Relaxed structures: Li2Mg

One point defect at a time was put into Li2Mg: Mg vacancy; Li-on-Mg antisite. The perfect cell has 36 atoms. Its lattice was held, and the atoms relaxed.

A neutral Mg vacancy in Li2Mg (Cmcm), 36-atom cell, relaxed in r2SCAN:
{"group": "Imm2", "cell": {"a": 9.881, "b": 14.721, "c": 10.243}, "sites": [["Li", "2a", 0, 0, 0.358], ["Li", "2a", 0, 0, 0.7169], ["Li", "2b", 0, 0.5, 0.199], ["Li", "2b", 0, 0.5, 0.8821], ["Li", "4c", 0.2417, 0.5, 0.388], ["Li", "4c", 0.2456, 0, 0.5335], ["Li", "4d", 0, 0.1673, 0.8673], ["Li", "4d", 0, 0.1764, 0.2203], ["Li", "4d", 0, 0.3372, 0.7071], ["Li", "4d", 0, 0.3484, 0.3935], ["Li", "8e", 0.2342, 0.1752, 0.0382], ["Li", "8e", 0.2495, 0.3357, 0.8734], ["Mg", "2a", 0, 0, 0.0454], ["Mg", "4c", 0.2274, 0.5, 0.6955], ["Mg", "4d", 0, 0.1657, 0.5397], ["Mg", "4d", 0, 0.3333, 0.0352], ["Mg", "8e", 0.2465, 0.3373, 0.2136]]}

A neutral Mg vacancy in Li2Mg (Cmcm), 36-atom cell, relaxed in PBE:
{"group": "Imm2", "cell": {"a": 9.839, "b": 14.656, "c": 10.222}, "sites": [["Li", "2a", 0, 0, 0.3583], ["Li", "2a", 0, 0, 0.717], ["Li", "2b", 0, 0.5, 0.1993], ["Li", "2b", 0, 0.5, 0.8817], ["Li", "4c", 0.2404, 0.5, 0.3892], ["Li", "4c", 0.246, 0, 0.5336], ["Li", "4d", 0, 0.1673, 0.8678], ["Li", "4d", 0, 0.1761, 0.2198], ["Li", "4d", 0, 0.3375, 0.7065], ["Li", "4d", 0, 0.3482, 0.3935], ["Li", "8e", 0.235, 0.1754, 0.0385], ["Li", "8e", 0.2492, 0.3359, 0.8725], ["Mg", "2a", 0, 0, 0.0439], ["Mg", "4c", 0.2273, 0.5, 0.696], ["Mg", "4d", 0, 0.1659, 0.5384], ["Mg", "4d", 0, 0.3332, 0.0339], ["Mg", "8e", 0.2463, 0.3377, 0.2153]]}

A neutral Li-on-Mg antisite in Li2Mg (Cmcm), 36-atom cell, relaxed in r2SCAN:
{"group": "Imm2", "cell": {"a": 9.881, "b": 14.721, "c": 10.243}, "sites": [["Li", "2a", 0, 0, 0.3682], ["Li", "2a", 0, 0, 0.7147], ["Li", "2b", 0, 0.5, 0.2085], ["Li", "2b", 0, 0.5, 0.5409], ["Li", "2b", 0, 0.5, 0.8749], ["Li", "4c", 0.2481, 0.5, 0.3815], ["Li", "4c", 0.2484, 0, 0.5361], ["Li", "4d", 0, 0.1669, 0.8706], ["Li", "4d", 0, 0.1678, 0.2142], ["Li", "4d", 0, 0.334, 0.7109], ["Li", "4d", 0, 0.3343, 0.3752], ["Li", "8e", 0.2451, 0.1697, 0.0375], ["Li", "8e", 0.2498, 0.334, 0.8767], ["Mg", "2a", 0, 0, 0.0401], ["Mg", "4c", 0.2458, 0.5, 0.7075], ["Mg", "4d", 0, 0.1655, 0.5392], ["Mg", "4d", 0, 0.333, 0.0385], ["Mg", "8e", 0.2494, 0.3349, 0.212]]}

A neutral Li-on-Mg antisite in Li2Mg (Cmcm), 36-atom cell, relaxed in PBE:
{"group": "Imm2", "cell": {"a": 9.839, "b": 14.656, "c": 10.222}, "sites": [["Li", "2a", 0, 0, 0.3678], ["Li", "2a", 0, 0, 0.7149], ["Li", "2b", 0, 0.5, 0.2088], ["Li", "2b", 0, 0.5, 0.5409], ["Li", "2b", 0, 0.5, 0.8749], ["Li", "4c", 0.2471, 0.5, 0.382], ["Li", "4c", 0.2483, 0, 0.5361], ["Li", "4d", 0, 0.1669, 0.8711], ["Li", "4d", 0, 0.1681, 0.2141], ["Li", "4d", 0, 0.3342, 0.7105], ["Li", "4d", 0, 0.3349, 0.3761], ["Li", "8e", 0.2456, 0.1697, 0.0376], ["Li", "8e", 0.2497, 0.3341, 0.8761], ["Mg", "2a", 0, 0, 0.039], ["Mg", "4c", 0.2448, 0.5, 0.7077], ["Mg", "4d", 0, 0.1656, 0.5379], ["Mg", "4d", 0, 0.3332, 0.0372], ["Mg", "8e", 0.2492, 0.335, 0.2134]]}
